Crystal record: NaZnCl3 (Cmc21)

This crystal was modelled from LiZnCl3 (Cmc21) by replacing Li by Na.

Method
rVV10: plane-wave DFT (our DFT code), gave the structure
HSE06+D3(BJ): hybrid DFT (our DFT code), relaxed for itself
PET-MAD-S 1.6+D3(BJ): machine-learned potential, relaxed for itself

Computing times, on virtual CPUs of a shared AMD EPYC server
Method | k-points | One run
rVV10 (our DFT code) | 7×5×7 | 75 s on 1 CPU
r2SCAN+D3(BJ) (our DFT code) | 7×5×7 | 56 s on 1 CPU
RS-DDH (our DFT code) | 4×3×4 | 64 s on 2 CPUs
HSE06+D3(BJ) (our DFT code) | 4×3×4 | 60 s on 2 CPUs
HSE06+D3(BJ) (VASP) | 4×3×4 | not given
PET-MAD-S 1.6+D3(BJ) | n/a | under 1 s on 1 CPU
One run is the wall time to compute the 10-atom cell from scratch, at fixed geometry with those k-points, plus any analysis of its bands, orbitals and charges, which differs between methods. One run of RS-DDH (our DFT code) leaves out the run for its permittivity. Semilocal runs correct the energies, forces and stresses of HSE06+D3(BJ) (our DFT code) and HSE06+D3(BJ) (VASP) for a coarse k-mesh, and a single run's time leaves them out.

HSE06+D3(BJ) (our DFT code): In tests on layered crystals, this functional made a layer's own lattice about 1% too small, and put the layers about 3% too close. The HSE06+D3(BJ) k-mesh is coarse, which can put its gap about 0.05 eV off. The geometry comes from the rVV10 functional, which tends to make lattice constants too large, by up to about 3%.

Structure
data_NaZnCl3
_symmetry_space_group_name_H-M 'Cmc21'
_symmetry_Int_Tables_number 36
_cell_length_a 3.86
_cell_length_b 19.663
_cell_length_c 6.465
_cell_angle_alpha 90
_cell_angle_beta 90
_cell_angle_gamma 90
loop_
_atom_site_label
_atom_site_fract_x
_atom_site_fract_y
_atom_site_fract_z
Na1 0 0.1698 0.0238
Cl1 0 0.0551 0.323
Cl2 0 0.7117 0.3045
Cl3 0 0.3972 0.3107
Zn1 0 0.6063 0.4648

Na has 6 Cl at 2.71 to 2.97 Å; Zn has 4 Cl at 2.24 to 2.36 Å.

Properties
Property | rVV10 | HSE06+D3(BJ) | PET-MAD-S 1.6+D3(BJ)
Band gap (eV) | 3.73 | 5.65 | n/a
Formation energy (eV/atom) | −1.586 | −1.637 | −1.716
Volume per atom (Å³) | 24.53 | 23.87 | 24.04
Bulk modulus (GPa) | 19 | 19 | 19
Harmonic-mean electron mass (m_e) | 0.423 | 0.430 | n/a

In rVV10 the gap is direct; the valence edge is mainly Cl p; the conduction edge is mainly Zn s and Na s. The hybrid RS-DDH in our DFT code disagrees on the band gap, giving 7.20 eV.

Stability
At 0 K, rVV10 finds no imaginary vibration at the zone centre.